Relaxed structures: Mg2SiO4

In Mg2SiO4, one Si atom in 8 was replaced by Co, As or Pt. All runs used one cell of 56 atoms, in which the atoms and the lattice relaxed.

Co substituting for Si in Mg2SiO4 (Fd-3m), 1 in 8, spin-polarized, relaxed in r2SCAN:
{"group": "P-43m", "cell": {"a": 8.094}, "sites": [["Co", "1a", 0, 0, 0], ["Mg", "4e", 0.3752, 0.3752, 0.3752], ["Mg", "12i", 0.1267, 0.1267, 0.3784], ["O", "4e", 0.1288, 0.1288, 0.1288], ["O", "4e", 0.3685, 0.3685, 0.6315], ["O", "12i", 0.1195, 0.3819, 0.3819], ["O", "12i", 0.1304, 0.1304, 0.632], ["Si", "3c", 0, 0.5, 0.5], ["Si", "4e", 0.2495, 0.2495, 0.7505]]}

Co substituting for Si in Mg2SiO4 (Fd-3m), 1 in 8, spin-polarized, relaxed in PBEsol:
{"group": "P-43m", "cell": {"a": 8.111}, "sites": [["Co", "1a", 0, 0, 0], ["Mg", "4e", 0.3752, 0.3752, 0.3752], ["Mg", "12i", 0.1267, 0.1267, 0.3783], ["O", "4e", 0.1288, 0.1288, 0.1288], ["O", "4e", 0.3687, 0.3687, 0.6313], ["O", "12i", 0.1198, 0.3817, 0.3817], ["O", "12i", 0.1301, 0.1301, 0.6318], ["Si", "3c", 0, 0.5, 0.5], ["Si", "4e", 0.2494, 0.2494, 0.7506]]}

Co substituting for Si in Mg2SiO4 (Fd-3m), 1 in 8, spin-polarized, relaxed in r2SCAN+rVV10:
{"group": "P-43m", "cell": {"a": 8.077}, "sites": [["Co", "1a", 0, 0, 0], ["Mg", "4e", 0.3752, 0.3752, 0.3752], ["Mg", "12i", 0.1267, 0.1267, 0.3784], ["O", "4e", 0.1289, 0.1289, 0.1289], ["O", "4e", 0.3687, 0.3687, 0.6313], ["O", "12i", 0.1197, 0.3818, 0.3818], ["O", "12i", 0.1302, 0.1302, 0.6319], ["Si", "3c", 0, 0.5, 0.5], ["Si", "4e", 0.2494, 0.2494, 0.7506]]}

As substituting for Si in Mg2SiO4 (Fd-3m), 1 in 8, spin-polarized, relaxed in r2SCAN:
{"group": "P-43m", "cell": {"a": 8.108}, "sites": [["As", "1a", 0, 0, 0], ["Mg", "4e", 0.3752, 0.3752, 0.3752], ["Mg", "12i", 0.1273, 0.1273, 0.3797], ["O", "4e", 0.1323, 0.1323, 0.1323], ["O", "4e", 0.3686, 0.3686, 0.6314], ["O", "12i", 0.1196, 0.3823, 0.3823], ["O", "12i", 0.1305, 0.1305, 0.6324], ["Si", "3c", 0, 0.5, 0.5], ["Si", "4e", 0.2498, 0.2498, 0.7502]]}

As substituting for Si in Mg2SiO4 (Fd-3m), 1 in 8, spin-polarized, relaxed in PBEsol:
{"group": "P-43m", "cell": {"a": 8.126}, "sites": [["As", "1a", 0, 0, 0], ["Mg", "4e", 0.3752, 0.3752, 0.3752], ["Mg", "12i", 0.1273, 0.1273, 0.3797], ["O", "4e", 0.1322, 0.1322, 0.1322], ["O", "4e", 0.3689, 0.3689, 0.6311], ["O", "12i", 0.1198, 0.382, 0.382], ["O", "12i", 0.1302, 0.1302, 0.6322], ["Si", "3c", 0, 0.5, 0.5], ["Si", "4e", 0.2498, 0.2498, 0.7502]]}

As substituting for Si in Mg2SiO4 (Fd-3m), 1 in 8, spin-polarized, relaxed in r2SCAN+rVV10:
{"group": "P-43m", "cell": {"a": 8.092}, "sites": [["As", "1a", 0, 0, 0], ["Mg", "4e", 0.3752, 0.3752, 0.3752], ["Mg", "12i", 0.1273, 0.1273, 0.3797], ["O", "4e", 0.1324, 0.1324, 0.1324], ["O", "4e", 0.3688, 0.3688, 0.6312], ["O", "12i", 0.1197, 0.3822, 0.3822], ["O", "12i", 0.1303, 0.1303, 0.6323], ["Si", "3c", 0, 0.5, 0.5], ["Si", "4e", 0.2498, 0.2498, 0.7502]]}

Pt substituting for Si in Mg2SiO4 (Fd-3m), 1 in 8, spin-polarized, relaxed in r2SCAN:
{"group": "P-43m", "cell": {"a": 8.131}, "sites": [["Mg", "4e", 0.3754, 0.3754, 0.3754], ["Mg", "12i", 0.1283, 0.1283, 0.3821], ["O", "4e", 0.1401, 0.1401, 0.1401], ["O", "4e", 0.3682, 0.3682, 0.6318], ["O", "12i", 0.12, 0.3831, 0.3831], ["O", "12i", 0.1302, 0.1302, 0.6331], ["Pt", "1a", 0, 0, 0], ["Si", "3c", 0, 0.5, 0.5], ["Si", "4e", 0.2494, 0.2494, 0.7506]]}

Pt substituting for Si in Mg2SiO4 (Fd-3m), 1 in 8, spin-polarized, relaxed in PBEsol:
{"group": "P-43m", "cell": {"a": 8.146}, "sites": [["Mg", "4e", 0.3754, 0.3754, 0.3754], ["Mg", "12i", 0.1282, 0.1282, 0.3819], ["O", "4e", 0.1394, 0.1394, 0.1394], ["O", "4e", 0.3684, 0.3684, 0.6316], ["O", "12i", 0.1202, 0.3828, 0.3828], ["O", "12i", 0.1299, 0.1299, 0.6328], ["Pt", "1a", 0, 0, 0], ["Si", "3c", 0, 0.5, 0.5], ["Si", "4e", 0.2493, 0.2493, 0.7507]]}

Pt substituting for Si in Mg2SiO4 (Fd-3m), 1 in 8, spin-polarized, relaxed in r2SCAN+rVV10:
{"group": "P-43m", "cell": {"a": 8.114}, "sites": [["Mg", "4e", 0.3753, 0.3753, 0.3753], ["Mg", "12i", 0.1282, 0.1282, 0.3821], ["O", "4e", 0.1401, 0.1401, 0.1401], ["O", "4e", 0.3683, 0.3683, 0.6317], ["O", "12i", 0.1201, 0.383, 0.383], ["O", "12i", 0.13, 0.13, 0.6331], ["Pt", "1a", 0, 0, 0], ["Si", "3c", 0, 0.5, 0.5], ["Si", "4e", 0.2493, 0.2493, 0.7507]]}
